Ba3V4O9 (C2)

The starting structure is that of Ba3Lu4O9 (R3), with Lu replaced by V.

VASP relaxed the atoms and the lattice in PBE+U, with PBE PAW potentials (O, V_pv, Ba_sv_GW), a 520 eV cutoff, Gaussian smearing of 0.05 eV, U = 3.25 eV on V d and 5×5×5 k-points along the computed cell's own vectors. r2SCAN was run once at that geometry, with no U, from the same starting spins. The spins are collinear and spin–orbit coupling is left out, so no moment has an orbital part. An atom's moment is the part within a sphere round it, so the atoms' moments needn't add up to the cell's. In a test, such moments on V to Ni lay typically 0.2 to 0.4 μB from measured ordered moments. In a test, a search of spin orders like the one below ended with antiparallel spins for three in four known antiferromagnets, and with parallel ones for seven in eight ferromagnets.

Computing times, on virtual CPUs of a shared server
Method | k-points | Work | Runs | Total CPU time
PBE+U (VASP) | 5×5×5 | 1 cell of 16 atoms, relaxed | 27 | 30 h
r2SCAN (VASP) | 5×5×5 | 1 cell of 16 atoms, fixed geometry | 1 | 2.4 h
A total includes any relaxation, mostly from another method's geometry, and further runs for band edges, spin states, other properties or references, whose cells and meshes can differ.

The PBE+U formation energy is against the pure elements, each relaxed by the same method but with no U on V. It includes the fitted corrections of Wang et al. (2021) that the Materials Project uses: −0.687 eV for each O and −1.700 eV for each V. In a test on known compounds, such values lay typically 0.05 eV per atom from measured enthalpies, and over 0.18 in one case of ten. It doesn't show whether the crystal is stable against other compounds.

Net spin moment of the 16-atom cell: PBE+U gives 8.00 μB, r2SCAN gives 8.00 μB
Formation energy: PBE+U gives −2.732 eV/atom
Volume: PBE+U gives 13.61 Å³ per atom

In PBE+U the state given has parallel spins, and a gap at the computed k-points. Its spins started with sizes of 3 μB on V. The crystal was first relaxed from a start with parallel spins, and two other patterns of signs were then tried at that geometry. The first state was taken further. The nearest other had antiparallel spins that cancel, and lay 31 meV per atom of V above it. An order that wasn't tried may lie lower. While the symmetry was kept, the lowest of these states had partly filled d levels and no gap. So it was relaxed again with no symmetry, which lets the d orbitals fill otherwise. That lowered it by 50 meV per atom, and gave the structure and values here. The orders weren't compared again. Any distortions of under 0.02 Å were then averaged out. The crystal started in the space group R3 and ended in C2. That change may belong to this one state at 0 K, and need not be seen in a sample.

The crystal is monoclinic, C2 (No. 5), with a = 9.807 Å, b = 5.692 Å, c = 8.477 Å, β = 113.1°. These and the sites are of the conventional cell, and the computed one has 16 atoms.

Element | Site | Position | Spin moment in PBE+U (μB) | Spin moment in r2SCAN (μB)
O | 4c | 0.2483, 0.3380, 0.4949 | 0.00 | 0.01
O | 2b | 0, 0.0899, 1/2 | −0.01 | −0.02
O | 4c | 0.0651, 0.5801, 0.1680 | −0.01 | −0.01
O | 4c | 0.3029, 0.3409, 0.1631 | −0.01 | −0.01
O | 4c | 0.3043, 0.8198, 0.1717 | −0.03 | −0.03
V | 4c | 0.3373, 0.0694, 0.0153 | 1.89 | 1.84
V | 4c | 0.2170, 0.0826, 0.6526 | 1.87 | 1.83
Ba | 4c | 0.0776, 0.0753, 0.2309 | 0.01 | 0.01
Ba | 2b | 0, 0.5840, 1/2 | 0.00 | 0.00